Relaxed structures: BiInO2Se

In BiInO2Se, every Se atom was replaced by S or Te. Each began in the structure of BiInO2Se, and the atoms and the lattice relaxed within its symmetry.

BiInO2Te (I4mm), held on the lattice of BiInO2Se, relaxed in LDA (VASP):
{"group": "I4mm", "cell": {"a": 3.74, "c": 12.05}, "sites": [["Bi", "2a", 0, 0, 0.345], ["In", "2a", 0, 0, 0.6507], ["O", "4b", 0, 0.5, 0.245], ["Te", "2a", 0, 0, 0.0144]]}
